Relaxed structures: CaSrZr2O6

Hydrostatic pressure was applied to CaSrZr2O6. The atoms and the lattice relaxed at each pressure.

CaSrZr2O6 (P4/mmm), at 5 GPa, relaxed in PBEsol (VASP):
{"group": "P4/mmm", "cell": {"a": 4.078, "c": 8.156}, "sites": [["Ca", "1a", 0, 0, 0], ["O", "1c", 0.5, 0.5, 0], ["O", "1d", 0.5, 0.5, 0.5], ["O", "4i", 0, 0.5, 0.246], ["Sr", "1b", 0, 0, 0.5], ["Zr", "2h", 0.5, 0.5, 0.2481]]}

CaSrZr2O6 (P4/mmm), at 10 GPa, relaxed in PBEsol (VASP):
{"group": "P4/mmm", "cell": {"a": 4.044, "c": 8.087}, "sites": [["Ca", "1a", 0, 0, 0], ["O", "1c", 0.5, 0.5, 0], ["O", "1d", 0.5, 0.5, 0.5], ["O", "4i", 0, 0.5, 0.2457], ["Sr", "1b", 0, 0, 0.5], ["Zr", "2h", 0.5, 0.5, 0.2481]]}

CaSrZr2O6 (P4/mmm), at 15 GPa, relaxed in PBEsol (VASP):
{"group": "P4/mmm", "cell": {"a": 4.013, "c": 8.025}, "sites": [["Ca", "1a", 0, 0, 0], ["O", "1c", 0.5, 0.5, 0], ["O", "1d", 0.5, 0.5, 0.5], ["O", "4i", 0, 0.5, 0.2454], ["Sr", "1b", 0, 0, 0.5], ["Zr", "2h", 0.5, 0.5, 0.2481]]}

CaSrZr2O6 (P4/mmm), at 20 GPa, relaxed in PBEsol (VASP):
{"group": "P4/mmm", "cell": {"a": 3.985, "c": 7.968}, "sites": [["Ca", "1a", 0, 0, 0], ["O", "1c", 0.5, 0.5, 0], ["O", "1d", 0.5, 0.5, 0.5], ["O", "4i", 0, 0.5, 0.245], ["Sr", "1b", 0, 0, 0.5], ["Zr", "2h", 0.5, 0.5, 0.2482]]}
